Crystal record: Nb3SnS8 (P-3m1)

Nb3SnS8 was modelled from SnS2 (P-3m1) by replacing 75% of the Sn by Nb in an ordered pattern.

r2SCAN+D3(BJ): meta-GGA DFT (our DFT code), gave the structure
HSE06+D3(BJ): hybrid DFT (our DFT code), relaxed for itself
rVV10: plane-wave DFT (our DFT code), relaxed for itself
optPBE-vdW: plane-wave DFT (VASP), relaxed for itself

Computing times, on virtual CPUs of a shared AMD EPYC server
Method | k-points | One run
r2SCAN+D3(BJ) (our DFT code) | 5×5×5 | 44 s on 1 CPU
rVV10 (our DFT code) | 5×5×5 | 39 s on 1 CPU
optPBE-vdW (VASP) | 5×5×5 | not given
r2SCAN+rVV10 (VASP) | 5×5×5 | not given
HSE06+D3(BJ) (our DFT code) | 5×5×5 | 60 s on 4 CPUs
One run is the wall time to compute the 12-atom cell from scratch, at fixed geometry with those k-points, plus any analysis of its bands, orbitals and charges, which differs between methods.

A machine-learned potential finds that this structure, once disturbed, distorts and gains at least 5 meV per atom. The formation energy's elemental references include the S8 molecule. HSE06+D3(BJ) (our DFT code): In tests on layered crystals, this functional made a layer's own lattice about 1% too small, and put the layers about 3% too close. HSE06+D3(BJ) tends to make a metal's bands too wide and its moments too large, so a GGA is often nearer to measurement. optPBE-vdW is a nonlocal van der Waals functional whose exchange was fitted to molecular dimers. The density of states is a broadened average over interpolated bands, and can be 20% or more from the value at the Fermi level itself.

Formation energy (eV/atom): r2SCAN+D3(BJ) gives −1.018, HSE06+D3(BJ) gives −0.966, rVV10 gives −0.932, optPBE-vdW gives −0.954
Volume per atom (Å³): r2SCAN+D3(BJ) gives 20.91, HSE06+D3(BJ) gives 19.44, rVV10 gives 21.65, optPBE-vdW gives 21.96
Bulk modulus (GPa): HSE06+D3(BJ) gives 42, rVV10 gives 39
Density of states within 0.4 eV of E_F (states/eV per atom): r2SCAN+D3(BJ) gives 0.45, HSE06+D3(BJ) gives 0.38, rVV10 gives 0.46, optPBE-vdW gives 0.46
Shear modulus (GPa): HSE06+D3(BJ) gives 36, rVV10 gives 27

It has no band gap in r2SCAN+D3(BJ), and the states at the Fermi level are mainly Nb d and S p. It has none in HSE06+D3(BJ) either.

At 0 K, r2SCAN+D3(BJ) finds no imaginary vibration at the zone centre.

The crystal is trigonal, P-3m1 (No. 164), with a = 7.107 Å, c = 5.737 Å. Its sites are S 6i (0.1741, 0.3481, 0.250), 2d (2/3, 1/3, 0.253); Nb 3e (0, 1/2, 0); Sn 1a (0, 0, 0).